Relaxed structures: Ga2Al3BN6

In Ga2Al3BN6, every Ga atom was replaced by Sc, Y or In. Each began in the structure of Ga2Al3BN6, and the atoms and the lattice relaxed within its symmetry.

In2Al3BN6 (Cm), held on the lattice of Ga2Al3BN6, relaxed in PBE:
{"group": "Cm", "cell": {"a": 11.241, "b": 3.07, "c": 7.346, "beta": 105.18}, "sites": [["Al", "2a", 0.0518, 0, 0.6327], ["Al", "2a", 0.1034, 0, 0.2055], ["Al", "2a", 0.2218, 0.5, 0.9397], ["B", "2a", 0.4473, 0, 0.8993], ["In", "2a", 0.2774, 0.5, 0.5674], ["In", "2a", 0.3954, 0, 0.2627], ["N", "2a", 0.0098, 0, 0.3749], ["N", "2a", 0.0788, 0.5, 0.0506], ["N", "2a", 0.1368, 0.5, 0.6973], ["N", "2a", 0.2502, 0, 0.374], ["N", "2a", 0.325, 0, 0.9716], ["N", "2a", 0.4423, 0.5, 0.7844]]}
